Relaxed structures: In4Sn3O12

In In4Sn3O12, one In atom in 8 (site 3 of 4) was replaced by Mg, Ga or Hg. All runs used one cell of 38 atoms, in which the atoms and the lattice relaxed.

In4Sn3O12 (P1), relaxed in HSE06:
38
Lattice="-5.1237 -6.1629 -0.0135 5.1311 -1.2108 6.0675 -2.0705 4.92 6.0635" pbc="T T T"
O -2.999 -2.536 1.041
O -0.254 -1.172 1.734
O -4.372 -4.889 1.772
O -1.085 -3.649 2.711
In -2.099 -1.72 2.817
Sn 0.931 -0.147 3.287
O -4.639 -2.16 3.359
O 1.523 -2.144 3.368
O -0.904 -0.113 4.13
Sn -1.37 -4.75 4.378
Sn -2.409 1.397 4.383
O -3.488 -4.782 4.531
O -2.356 -2.401 4.869
Sn -4.285 -2.975 5.218
Sn 1.877 -2.959 5.227
O -0.022 -3.672 5.488
O -1.061 2.475 5.493
O -5.063 -1.184 5.818
O 1.1 -1.168 5.827
In -1.036 -1.228 6.055
In 5.127 -1.212 6.064
O -1.469 -5.73 6.198
O -2.508 0.417 6.203
In -4.385 0.318 7.148
O 1.093 2.4 7.113
In 1.778 0.334 7.156
In -0.258 -4.287 7.601
In -1.297 1.86 7.605
O -1.286 -2.399 7.793
O -0.28 0.047 7.845
O -4.236 -1.162 8.846
O 3.007 1.287 8.783
In -3.131 -2.946 8.876
O 1.927 -1.146 8.855
Sn -0.101 -1.374 9.346
O -1.935 -1.34 10.189
O 0.604 0.154 10.603
O 1.736 2.535 10.941

In4Sn3O12 (P1), relaxed in r2SCAN:
38
Lattice="-5.1426 -6.1705 -0.0141 5.1487 -1.2105 6.0713 -2.0781 4.9266 6.0694" pbc="T T T"
O -3.017 -2.531 1.046
O -0.256 -1.176 1.739
O -4.387 -4.902 1.769
O -1.087 -3.648 2.709
In -2.109 -1.717 2.823
Sn 0.932 -0.155 3.301
O -4.639 -2.175 3.353
O 1.546 -2.158 3.361
O -0.918 -0.115 4.135
Sn -1.383 -4.743 4.384
Sn -2.425 1.411 4.391
O -3.513 -4.793 4.544
O -2.357 -2.423 4.88
Sn -4.301 -2.978 5.222
Sn 1.884 -2.962 5.23
O -0.023 -3.662 5.491
O -1.065 2.492 5.498
O -5.073 -1.168 5.793
O 1.111 -1.152 5.801
In -1.035 -1.23 6.061
In -2.077 4.924 6.067
O -1.475 -5.734 6.205
O -2.517 0.42 6.211
O 1.09 2.412 7.123
In -4.404 0.324 7.151
In 1.781 0.34 7.159
In -0.261 -4.295 7.604
In -1.303 1.858 7.61
O -1.292 -2.403 7.803
O -0.28 0.042 7.847
O 3.02 1.295 8.786
In -3.145 -2.944 8.887
O -4.257 -1.157 8.853
O 1.928 -1.14 8.861
Sn -0.104 -1.383 9.365
O -1.954 -1.342 10.198
O 0.594 0.151 10.622
O 1.75 2.52 10.957

In4Sn3O12 (P1), relaxed in r2SCAN+D3(BJ):
38
Lattice="-5.1321 -6.154 -0.0159 5.1384 -1.2056 6.0526 -2.0732 4.9147 6.0516" pbc="T T T"
O -3.013 -2.522 1.044
O -0.257 -1.173 1.736
O -4.377 -4.891 1.763
O -1.082 -3.636 2.698
In -2.106 -1.71 2.815
O -4.622 -2.173 3.337
O 1.55 -2.156 3.345
Sn 0.93 -0.158 3.297
O -0.919 -0.112 4.123
Sn -1.383 -4.726 4.37
Sn -2.422 1.411 4.378
O -3.508 -4.781 4.532
O -2.348 -2.422 4.866
Sn -4.291 -2.969 5.205
Sn 1.881 -2.953 5.213
O -0.024 -3.646 5.474
O -1.064 2.491 5.482
O -5.06 -1.156 5.761
O 1.111 -1.14 5.769
In -1.031 -1.226 6.043
In -2.071 4.911 6.051
O -1.472 -5.72 6.186
O -2.511 0.418 6.193
In -4.395 0.326 7.127
In 1.776 0.343 7.136
O 1.086 2.41 7.104
In -0.261 -4.284 7.578
In -1.301 1.853 7.585
O -1.291 -2.396 7.78
O -0.279 0.04 7.823
O -4.248 -1.149 8.823
O 1.924 -1.133 8.832
O 3.017 1.295 8.758
In -3.139 -2.933 8.86
Sn -0.103 -1.381 9.341
O -1.952 -1.334 10.167
O 0.591 0.151 10.593
O 1.75 2.51 10.926

In4Sn3O12 (P1), relaxed in HISS:
38
Lattice="-5.0845 -6.1272 -0.0167 5.0937 -1.202 6.0326 -2.0512 4.8918 6.0266" pbc="T T T"
O -2.97 -2.526 1.029
O -0.255 -1.162 1.72
O -4.339 -4.854 1.767
O -1.074 -3.632 2.698
In -2.08 -1.712 2.791
O -4.618 -2.139 3.342
Sn 0.926 -0.138 3.26
O 1.497 -2.122 3.353
O -0.884 -0.104 4.106
Sn -1.348 -4.732 4.347
Sn -2.378 1.378 4.352
O -3.451 -4.75 4.495
O -2.346 -2.363 4.831
Sn -4.251 -2.957 5.183
Sn 1.863 -2.941 5.195
O -0.021 -3.657 5.453
O -1.051 2.453 5.458
O -5.025 -1.189 5.802
O 1.089 -1.172 5.813
In -1.031 -1.22 6.016
In 5.084 -1.204 6.027
O -1.457 -5.699 6.156
O -2.487 0.411 6.162
In -4.345 0.311 7.103
In 1.77 0.328 7.114
O 1.094 2.383 7.066
In -0.256 -4.26 7.557
In -1.286 1.851 7.562
O -1.276 -2.381 7.741
O -0.276 0.054 7.805
O 2.989 1.277 8.736
In -3.101 -2.931 8.812
O -4.196 -1.159 8.79
O 1.919 -1.142 8.801
Sn -0.095 -1.357 9.282
O -1.905 -1.323 10.127
O 0.613 0.159 10.533
O 1.717 2.545 10.869

Mg substituting for In (site 3 of 4) in In4Sn3O12 (P1), 1 in 8, spin-polarized, relaxed in HSE06:
38
Lattice="-5.0861 -6.21 -0.0256 5.0624 -1.1824 6.062 -2.0373 4.9549 6.0841" pbc="T T T"
O -4.307 -4.975 1.718
O -0.365 -1.18 1.727
O -1.226 -3.701 2.653
In -2.194 -1.81 2.747
Sn 0.878 -0.137 3.246
O 1.416 -2.146 3.348
O -4.414 -2.212 3.377
O -0.884 -0.072 4.191
Sn -1.439 -4.871 4.278
Sn -2.357 1.4 4.436
O -3.5 -4.792 4.508
O -2.212 -2.416 4.937
Sn 1.854 -2.902 5.186
Sn -4.244 -3.001 5.272
O -0.218 -3.564 5.367
O -1.055 2.525 5.575
O -4.955 -1.152 5.734
O 1.109 -1.145 5.867
In -7.086 -1.247 6.07
In -1.018 -1.105 6.143
O -1.441 -5.711 6.179
O -2.547 0.44 6.241
O 1.915 -3.801 6.997
Mg -4.369 0.269 7.139
O 1.181 2.437 7.133
In 1.789 0.365 7.195
In -0.218 -4.316 7.606
In -1.425 1.843 7.655
O -1.18 -2.404 7.849
O -0.282 0.094 7.878
O 3.036 1.316 8.83
In -3.059 -2.953 8.87
O -4.213 -1.214 8.852
O 1.921 -1.125 8.867
Sn -0.059 -1.359 9.411
O -1.901 -1.29 10.199
O 0.597 0.27 10.543
O 1.724 2.655 10.944

Mg substituting for In (site 3 of 4) in In4Sn3O12 (P1), 1 in 8, spin-polarized, relaxed in PBEsol:
38
Lattice="-5.1238 -6.1641 -0.0201 5.1346 -1.2073 6.0354 -2.0916 4.9449 6.056" pbc="T T T"
O -3.046 -2.588 1.01
O -4.33 -4.927 1.716
O -0.28 -1.178 1.743
O -1.141 -3.646 2.656
In -2.156 -1.75 2.789
O -4.542 -2.208 3.313
O 1.547 -2.161 3.322
Sn 0.924 -0.15 3.285
O -0.93 -0.102 4.132
Sn -1.412 -4.746 4.326
Sn -2.425 1.409 4.399
O -3.529 -4.78 4.546
O -2.324 -2.43 4.884
Sn -4.295 -2.941 5.225
Sn 1.89 -2.944 5.205
O -0.044 -3.634 5.431
O -1.097 2.552 5.517
O -5.035 -1.064 5.653
O 1.098 -1.124 5.755
In -7.173 -1.203 6.045
In -1.059 -1.174 6.072
O -1.461 -5.708 6.179
O -2.567 0.435 6.217
Mg -4.409 0.319 7.119
In 1.766 0.363 7.136
O 1.077 2.432 7.116
In -0.225 -4.31 7.55
In -1.389 1.836 7.603
O -1.249 -2.409 7.797
O -0.293 0.048 7.826
O -4.265 -1.122 8.803
O 1.923 -1.136 8.814
O 3.013 1.314 8.758
In -3.135 -2.904 8.851
Sn -0.086 -1.398 9.397
O -1.977 -1.306 10.147
O 0.596 0.229 10.519
O 1.738 2.583 10.928

Mg substituting for In (site 3 of 4) in In4Sn3O12 (P1), 1 in 8, spin-polarized, relaxed in r2SCAN:
38
Lattice="-5.0969 -6.2075 -0.0193 5.0818 -1.1951 6.0589 -2.0563 4.9587 6.0805" pbc="T T T"
O -3.116 -2.623 0.954
O -4.312 -4.97 1.72
O -0.348 -1.182 1.726
O -1.205 -3.689 2.665
In -2.179 -1.794 2.768
O 1.447 -2.154 3.344
Sn 0.888 -0.143 3.253
O -4.439 -2.224 3.361
O -0.902 -0.093 4.178
Sn -1.433 -4.852 4.294
Sn -2.38 1.4 4.429
O -3.515 -4.805 4.528
O -2.258 -2.424 4.938
Sn 1.865 -2.921 5.192
Sn -4.263 -2.995 5.267
O -0.155 -3.594 5.398
O -1.071 2.538 5.556
O -4.974 -1.122 5.704
O 1.107 -1.149 5.85
In -7.113 -1.237 6.071
In -1.032 -1.125 6.139
O -1.45 -5.715 6.187
O -2.559 0.44 6.243
Mg -4.383 0.278 7.147
O 1.138 2.438 7.137
In 1.776 0.362 7.187
In -0.222 -4.329 7.6
In -1.416 1.845 7.645
O -1.199 -2.418 7.848
O -0.292 0.078 7.876
O -4.23 -1.193 8.837
O 3.03 1.311 8.817
In -3.086 -2.95 8.878
O 1.919 -1.136 8.86
Sn -0.067 -1.377 9.425
O -1.927 -1.297 10.197
O 0.592 0.261 10.538
O 1.722 2.642 10.949

Mg substituting for In (site 3 of 4) in In4Sn3O12 (P1), 1 in 8, spin-polarized, relaxed in r2SCAN+D3(BJ):
38
Lattice="-5.0855 -6.1891 -0.0202 5.071 -1.1912 6.0382 -2.0531 4.9461 6.0615" pbc="T T T"
O -3.107 -2.615 0.953
O -4.301 -4.957 1.712
O -0.347 -1.178 1.72
O -1.199 -3.675 2.654
In -2.171 -1.785 2.762
Sn 0.886 -0.145 3.245
O -4.426 -2.223 3.346
O 1.45 -2.149 3.329
O -0.905 -0.094 4.163
Sn -1.434 -4.833 4.28
Sn -2.379 1.401 4.415
O -3.512 -4.794 4.516
O -2.25 -2.427 4.924
Sn -4.253 -2.984 5.249
Sn 1.862 -2.912 5.176
O -0.151 -3.582 5.382
O -1.07 2.537 5.537
O -4.96 -1.107 5.669
O 1.105 -1.14 5.821
In -7.097 -1.23 6.051
In -1.031 -1.122 6.12
O -1.448 -5.698 6.167
O -2.556 0.439 6.224
Mg -4.374 0.282 7.124
O 1.128 2.435 7.117
In 1.769 0.363 7.163
In -0.222 -4.317 7.573
In -1.41 1.841 7.619
O -1.197 -2.411 7.824
O -0.293 0.076 7.852
In -3.08 -2.936 8.85
O -4.222 -1.183 8.802
O 1.913 -1.13 8.829
O 3.025 1.31 8.787
Sn -0.067 -1.377 9.402
O -1.929 -1.29 10.162
O 0.588 0.263 10.505
O 1.72 2.631 10.915

Mg substituting for In (site 3 of 4) in In4Sn3O12 (P1), 1 in 8, spin-polarized, relaxed in HISS:
38
Lattice="-5.0689 -6.1461 -0.0273 5.064 -1.1838 6.0226 -2.0344 4.909 6.0314" pbc="T T T"
In -5.021 -6.098 -0.02
O -3.099 -2.576 0.956
O -4.308 -4.911 1.713
O -0.342 -1.169 1.699
O -1.189 -3.661 2.648
In -2.17 -1.786 2.767
Sn 0.871 -0.156 3.206
O -4.46 -2.156 3.356
O 1.403 -2.134 3.357
O -0.891 -0.113 4.135
Sn -1.482 -4.813 4.236
Sn -2.326 1.365 4.385
O -3.528 -4.779 4.468
O -2.228 -2.468 4.889
Sn -4.215 -2.949 5.227
Sn 1.944 -2.863 5.178
O -0.04 -3.668 5.296
O -1.039 2.483 5.508
O -4.953 -1.125 5.702
O 1.072 -1.187 5.858
O -1.442 -5.616 6.122
In -1.062 -1.125 6.076
O -2.529 0.427 6.184
Mg -4.349 0.288 7.077
In 1.773 0.351 7.13
O 1.153 2.406 7.085
In -0.201 -4.279 7.62
In -1.399 1.827 7.59
O -1.183 -2.399 7.756
O -0.282 0.083 7.819
In -3.029 -2.91 8.777
O -4.209 -1.203 8.773
O 1.924 -1.125 8.796
O 3.029 1.293 8.765
Sn -0.051 -1.325 9.337
O -1.883 -1.239 10.104
O 0.653 0.28 10.467
O 1.749 2.697 10.851

Hg substituting for In (site 3 of 4) in In4Sn3O12 (P1), 1 in 8, spin-polarized, relaxed in HSE06:
38
Lattice="-5.0961 -6.1993 -0.0301 5.1403 -1.2324 6.0689 -2.0792 4.9821 6.0639" pbc="T T T"
In -0.033 -0.046 0.032
O -4.293 -4.966 1.831
O -0.274 -1.194 1.777
O -1.135 -3.694 2.699
In -2.134 -1.71 2.787
O -2.14 -6.27 3.027
O 1.48 -2.258 3.339
O -4.635 -2.143 3.377
Sn 0.954 -0.215 3.438
O -0.923 -0.024 4.138
Sn -1.317 -4.872 4.359
Sn -2.415 1.477 4.357
O -3.419 -4.76 4.585
O -2.38 -2.255 4.849
Sn -4.236 -2.979 5.213
Sn 1.871 -3.009 5.186
O -0.051 -3.699 5.436
O -1.053 2.525 5.513
O 1.115 -1.093 5.626
O -5.091 -1.19 5.797
In -1.027 -1.194 6.03
O -1.386 -5.821 6.21
O -2.504 0.493 6.198
O 1.989 -3.615 7.111
Hg -4.367 0.264 7.133
In 1.793 0.373 7.099
O 1.134 2.457 7.126
In -0.145 -4.31 7.581
In -1.325 1.889 7.602
O -1.209 -2.398 7.756
O -0.265 0.062 7.758
O 1.943 -1.112 8.786
O 3.06 1.318 8.757
In -3.032 -2.972 8.863
Sn -0.058 -1.363 9.288
O -1.862 -1.359 10.177
O 0.618 0.182 10.534
O 1.754 2.507 10.942

Hg substituting for In (site 3 of 4) in In4Sn3O12 (P1), 1 in 8, spin-polarized, relaxed in PBEsol:
38
Lattice="-5.1257 -6.2065 -0.0255 5.1657 -1.2347 6.0757 -2.0935 4.9852 6.0728" pbc="T T T"
In -0.016 -0.041 0.026
O -4.328 -4.982 1.796
O -0.264 -1.195 1.784
O -1.116 -3.675 2.703
In -2.141 -1.708 2.81
O -2.161 -6.243 2.996
O 1.53 -2.262 3.338
O -4.624 -2.181 3.357
Sn 0.95 -0.221 3.433
O -0.947 -0.048 4.148
Sn -1.347 -4.845 4.372
Sn -2.446 1.491 4.37
O -3.467 -4.786 4.604
O -2.365 -2.327 4.872
Sn -4.266 -2.984 5.225
Sn 1.885 -3.009 5.206
O -0.054 -3.679 5.461
O -1.072 2.55 5.527
O 1.124 -1.092 5.635
O -5.106 -1.146 5.701
In -1.026 -1.215 6.053
O -1.406 -5.818 6.228
O -2.507 0.487 6.215
O 2.008 -3.634 7.136
Hg -4.4 0.289 7.126
In 1.791 0.372 7.118
O 1.102 2.461 7.148
In -0.166 -4.327 7.585
In -1.321 1.88 7.615
O -1.232 -2.416 7.789
O -0.267 0.042 7.778
O 1.945 -1.114 8.818
O 3.063 1.324 8.757
In -3.075 -2.966 8.887
Sn -0.069 -1.392 9.346
O -1.913 -1.363 10.198
O 0.602 0.179 10.568
O 1.774 2.488 10.965

Hg substituting for In (site 3 of 4) in In4Sn3O12 (P1), 1 in 8, spin-polarized, relaxed in r2SCAN:
38
Lattice="-5.1157 -6.207 -0.0273 5.1557 -1.2331 6.0785 -2.0865 4.9849 6.0743" pbc="T T T"
In -0.025 -0.043 0.028
O -4.325 -4.978 1.82
O -0.268 -1.197 1.779
O -1.117 -3.684 2.712
In -2.136 -1.712 2.804
O -2.154 -6.26 3.016
O 1.507 -2.263 3.344
O -4.637 -2.166 3.37
Sn 0.954 -0.217 3.437
O -0.933 -0.039 4.144
Sn -1.332 -4.863 4.371
Sn -2.431 1.48 4.366
O -3.447 -4.775 4.597
O -2.381 -2.287 4.869
Sn -4.256 -2.986 5.222
Sn 1.879 -3.011 5.203
O -0.054 -3.688 5.452
O -1.061 2.536 5.516
O 1.124 -1.094 5.639
O -5.102 -1.176 5.755
In -1.026 -1.208 6.048
O -1.4 -5.821 6.224
O -2.5 0.491 6.21
O 1.999 -3.62 7.132
Hg -4.385 0.278 7.137
In 1.793 0.371 7.117
O 1.114 2.461 7.143
In -0.16 -4.32 7.591
In -1.319 1.886 7.614
O -1.226 -2.409 7.78
O -0.266 0.051 7.78
O 1.945 -1.115 8.814
O 3.062 1.319 8.766
In -3.059 -2.973 8.884
Sn -0.065 -1.379 9.326
O -1.887 -1.361 10.199
O 0.608 0.178 10.565
O 1.762 2.5 10.967

Hg substituting for In (site 3 of 4) in In4Sn3O12 (P1), 1 in 8, spin-polarized, relaxed in r2SCAN+D3(BJ):
38
Lattice="-5.1057 -6.1882 -0.0269 5.1442 -1.2285 6.0618 -2.0816 4.9687 6.0578" pbc="T T T"
In -0.022 -0.041 0.027
O -4.317 -4.964 1.813
O -0.266 -1.191 1.774
O -1.11 -3.671 2.703
In -2.13 -1.706 2.798
O -2.151 -6.236 3.003
O 1.51 -2.257 3.333
O -4.625 -2.165 3.358
Sn 0.95 -0.218 3.426
O -0.933 -0.04 4.133
Sn -1.334 -4.842 4.36
Sn -2.428 1.476 4.354
O -3.446 -4.764 4.586
O -2.372 -2.293 4.857
Sn -4.249 -2.978 5.208
Sn 1.875 -3.001 5.19
O -0.056 -3.669 5.438
O -1.061 2.532 5.501
O 1.124 -1.089 5.622
O -5.087 -1.165 5.727
In -1.022 -1.209 6.032
O -1.399 -5.801 6.209
O -2.493 0.485 6.192
O 1.995 -3.609 7.115
Hg -4.376 0.28 7.117
In 1.788 0.37 7.098
O 1.106 2.455 7.125
In -0.164 -4.309 7.569
In -1.314 1.879 7.592
O -1.229 -2.403 7.762
O -0.266 0.047 7.761
O 3.057 1.315 8.741
O 1.94 -1.112 8.791
In -3.056 -2.963 8.861
Sn -0.066 -1.378 9.307
O -1.888 -1.353 10.173
O 0.603 0.176 10.54
O 1.761 2.489 10.939
